Relaxed structures: WMoCSi

In WMoCSi, every W atom was replaced by V or Nb. Each began in the structure of WMoCSi, and the atoms and the lattice relaxed within its symmetry.

WMoCSi (P3m1), relaxed in LDA (GPAW):
{"group": "P3m1", "cell": {"a": 2.943, "c": 6.464}, "sites": [["C", "1b", "1/3", "2/3", 0.2499], ["Mo", "1a", 0, 0, 0.4647], ["Si", "1b", "1/3", "2/3", 0.747], ["W", "1a", 0, 0, 0.0384]]}

WMoCSi (P3m1), relaxed in rSCAN (VASP):
{"group": "P3m1", "cell": {"a": 2.978, "c": 6.494}, "sites": [["C", "1b", "1/3", "2/3", 0.2492], ["Mo", "1a", 0, 0, 0.4667], ["Si", "1b", "1/3", "2/3", 0.7473], ["W", "1a", 0, 0, 0.0368]]}

WMoCSi (P3m1), relaxed in PBE (SIESTA):
{"group": "P3m1", "cell": {"a": 2.993, "c": 6.552}, "sites": [["C", "1b", "1/3", "2/3", 0.2498], ["Mo", "1a", 0, 0, 0.4656], ["Si", "1b", "1/3", "2/3", 0.7467], ["W", "1a", 0, 0, 0.0379]]}

VMoCSi (P3m1), relaxed in LDA (GPAW):
{"group": "P3m1", "cell": {"a": 2.84, "c": 6.564}, "sites": [["C", "1b", "1/3", "2/3", 0.2437], ["Mo", "1a", 0, 0, 0.4533], ["Si", "1b", "1/3", "2/3", 0.7557], ["V", "1a", 0, 0, 0.0473]]}

NbMoCSi (P3m1), relaxed in LDA (GPAW):
{"group": "P3m1", "cell": {"a": 2.955, "c": 6.711}, "sites": [["C", "1b", "1/3", "2/3", 0.2601], ["Mo", "1a", 0, 0, 0.4574], ["Nb", "1a", 0, 0, 0.0441], ["Si", "1b", "1/3", "2/3", 0.7384]]}

NbMoCSi (P3m1), relaxed in rSCAN (VASP):
{"group": "P3m1", "cell": {"a": 3.005, "c": 6.776}, "sites": [["C", "1b", "1/3", "2/3", 0.2622], ["Mo", "1a", 0, 0, 0.4587], ["Nb", "1a", 0, 0, 0.0429], ["Si", "1b", "1/3", "2/3", 0.7362]]}

NbMoCSi (P3m1), relaxed in PBE (SIESTA):
{"group": "P3m1", "cell": {"a": 3.007, "c": 6.812}, "sites": [["C", "1b", "1/3", "2/3", 0.2602], ["Mo", "1a", 0, 0, 0.4576], ["Nb", "1a", 0, 0, 0.0439], ["Si", "1b", "1/3", "2/3", 0.7383]]}

NbMoCSi (P3m1), held on the lattice of WMoCSi, relaxed in PBEsol (VASP):
{"group": "P3m1", "cell": {"a": 2.963, "c": 6.508}, "sites": [["C", "1b", "1/3", "2/3", 0.2596], ["Mo", "1a", 0, 0, 0.461], ["Nb", "1a", 0, 0, 0.0403], ["Si", "1b", "1/3", "2/3", 0.7391]]}

NbMoCSi (P3m1), held on the lattice of WMoCSi, relaxed in LDA (GPAW):
{"group": "P3m1", "cell": {"a": 2.943, "c": 6.464}, "sites": [["C", "1b", "1/3", "2/3", 0.2595], ["Mo", "1a", 0, 0, 0.4606], ["Nb", "1a", 0, 0, 0.0407], ["Si", "1b", "1/3", "2/3", 0.7392]]}
